Computed properties of Li6Cl2I3Br (P1)

Li6Cl2I3Br was built from Li3ClI2 (Imm2) by replacing 25% of the I by Br in an ordered pattern.

r2SCAN: meta-GGA DFT (our DFT code), gave the structure
HSE06: hybrid DFT (VASP), at the r2SCAN geometry
PBEsol: plane-wave DFT (our DFT code), relaxed for itself

Computing times, on virtual CPUs of a shared AMD EPYC server
Method | k-points | One run
r2SCAN (our DFT code) | 4×4×4 | 1.7 min on 1 CPU
PBEsol (our DFT code) | 4×4×4 | 72 s on 1 CPU
CAM-B3LYP (VASP) | 2×2×2 | not given
HSE06 (VASP) | 2×2×2 | not given
One run is the wall time to compute the 12-atom cell from scratch, at fixed geometry with those k-points, plus any analysis of its bands, orbitals and charges, which differs between methods.

Spin-orbit coupling is left out of the properties listed below, though the crystal holds I. The formation energy's elemental references include the Br2 molecule and the I2 molecule.

The crystal is triclinic (P1). Its primitive cell in extended XYZ format, in Å:
12
Lattice="0.0018 -4.2741 5.9203 -0.0017 -4.2686 -5.9163 6.4178 2.137 -2.9582" pbc="T T T"
Li 0.16 -4.269 -5.863
Li 6.399 -2.131 -2.959
Li 4.36 -4.271 -5.356
Li 4.506 -4.265 0.475
Li 1.909 -2.264 -2.615
Li 1.917 -6.279 -2.589
Cl 0.001 -6.399 -1.171
Cl 0.042 -2.143 -1.167
Br 2.088 -4.274 -4.15
I 2.076 -4.273 1.773
I 4.352 -6.415 -1.203
I 4.275 -2.126 -1.195

Method | Band gap (eV) | Formation energy (eV/atom) | Volume per atom (Å³) | Mean static permittivity
r2SCAN | 4.82 | −1.732 | 27.04 | 5.0
HSE06 | 5.24 | n/a | n/a | n/a
PBEsol | 4.10 | −1.570 | 26.26 | 5.1

In r2SCAN the gap is indirect; the valence edge is mainly I p; the conduction edge is mainly Li s. CAM-B3LYP typically makes a semiconductor's gap 2.5 eV too wide. The hybrid CAM-B3LYP in the program VASP disagrees on the band gap, giving 7.99 eV.

At 0 K, r2SCAN finds no imaginary vibration at the zone centre. Its r2SCAN energy of mixing from Li3ClI2 and Li3ClBr2 in the Imm2 structure is +3 meV/atom.